Relaxed structures: Ge

Biaxial strain was applied to pure Ge in the (0001) plane. Positive strain is tensile. The atoms and the rest of the lattice relaxed, so that the only stress is the imposed one.

Ge (P63/mmc), +1.5% biaxial strain in the (0001) plane, relaxed in PBEsol (VASP):
{"group": "P6_3/mmc", "cell": {"a": 4.062, "c": 13.051}, "sites": [["Ge", "4e", 0, 0, 0.094], ["Ge", "4f", "1/3", "2/3", 0.155]]}

Ge (P63/mmc), +4.5% biaxial strain in the (0001) plane, relaxed in PBEsol (VASP):
{"group": "P6_3/mmc", "cell": {"a": 4.182, "c": 12.937}, "sites": [["Ge", "4e", 0, 0, 0.0951], ["Ge", "4f", "1/3", "2/3", 0.1537]]}

Ge (P63/mmc), +4.5% biaxial strain in the (0001) plane, other dimensions held, relaxed in PBEsol (VASP) (doubtful):
{"group": "P6_3/mmc", "cell": {"a": 4.182, "c": 13.111}, "sites": [["Ge", "4e", 0, 0, 0.0946], ["Ge", "4f", "1/3", "2/3", 0.1543]]}
